Relaxed structures: InP

In InP, every P atom was replaced by N, As or Bi. Each began in the structure of InP, and the atoms and the lattice relaxed within its symmetry.

InAs (P63mc), held on the lattice of InP, relaxed in PBE (VASP):
{"group": "P6_3mc", "cell": {"a": 4.206, "c": 6.901}, "sites": [["As", "2b", "1/3", "2/3", 0.6378], ["In", "2b", "1/3", "2/3", 0.0122]]}
